Relaxed structures: Ti3In

Films of Ti3In were cut with (001) or (100) faces. Each has the bulk's composition, and bare surfaces. Indices refer to the conventional cell of the ordered crystal (Pmmn). On the hexagonal axes of the simpler crystal in which Ti and In aren't told apart, (001) is of the type {10-10} and (100) is of the type {0001}. The in-plane lattice was held at the bulk's, and all atoms relaxed.

The (001) surface of Ti3In (Pmmn), 10.5 Å film, relaxed in r2SCAN:
16
Lattice="4.7855 0 0 0 5.708 0 0 0 21.8562" pbc="T T F"
In 2.393 0 6.464
Ti 2.393 2.854 6.545
Ti 0 1.452 7.573
Ti 0 4.257 7.573
Ti 2.393 1.462 9.022
Ti 2.393 4.246 9.022
Ti 0 0 10.068
In 0 2.854 10.155
In 2.393 0 11.701
Ti 2.393 2.854 11.788
Ti 0 1.392 12.834
Ti 0 4.316 12.834
Ti 2.393 1.402 14.283
Ti 2.393 4.306 14.283
Ti 0 0 15.312
In 0 2.854 15.392

The (001) surface of Ti3In (Pmmn), 10.5 Å film, relaxed in PBEsol:
16
Lattice="4.7387 0 0 0 5.6555 0 0 0 21.8562" pbc="T T F"
In 2.369 0 6.501
Ti 2.369 2.828 6.602
Ti 0 1.442 7.604
Ti 0 4.213 7.604
Ti 2.369 1.443 9.045
Ti 2.369 4.212 9.045
Ti 0 0 10.05
In 0 2.828 10.168
In 2.369 0 11.688
Ti 2.369 2.828 11.806
Ti 0 1.385 12.811
Ti 0 4.271 12.811
Ti 2.369 1.386 14.252
Ti 2.369 4.27 14.252
Ti 0 0 15.254
In 0 2.828 15.355

The (100) surface of Ti3In (Pmmn), 11.8 Å film, relaxed in r2SCAN:
20
Lattice="5.708 0 0 0 5.2772 0 0 0 22.4772" pbc="T T F"
In 0 0.834 6.33
Ti 2.854 0.778 6.54
Ti 1.528 3.415 6.555
Ti 4.18 3.415 6.555
Ti 1.432 1.904 8.826
Ti 4.276 1.904 8.826
Ti 0 4.44 8.756
In 2.854 4.471 8.909
In 0 0.776 11.239
Ti 2.854 0.806 11.239
Ti 1.442 3.352 11.239
Ti 4.266 3.352 11.239
In 2.854 4.471 13.569
Ti 1.432 1.904 13.651
Ti 4.276 1.904 13.651
Ti 0 4.44 13.721
Ti 2.854 0.778 15.938
Ti 1.528 3.415 15.922
Ti 4.18 3.415 15.922
In 0 0.834 16.147

The (100) surface of Ti3In (Pmmn), 11.8 Å film, relaxed in PBEsol:
20
Lattice="5.6555 0 0 0 5.2314 0 0 0 22.4772" pbc="T T F"
In 0 0.835 6.363
Ti 2.828 0.771 6.603
Ti 1.505 3.404 6.608
Ti 4.151 3.404 6.608
Ti 1.425 1.878 8.843
Ti 4.23 1.878 8.843
Ti 0 4.39 8.771
In 2.828 4.428 8.943
In 0 0.756 11.239
Ti 2.828 0.815 11.239
Ti 1.423 3.312 11.239
Ti 4.232 3.312 11.239
In 2.828 4.428 13.534
Ti 1.425 1.878 13.635
Ti 4.23 1.878 13.635
Ti 0 4.39 13.706
Ti 2.828 0.771 15.874
Ti 1.505 3.404 15.869
Ti 4.151 3.404 15.869
In 0 0.835 16.114
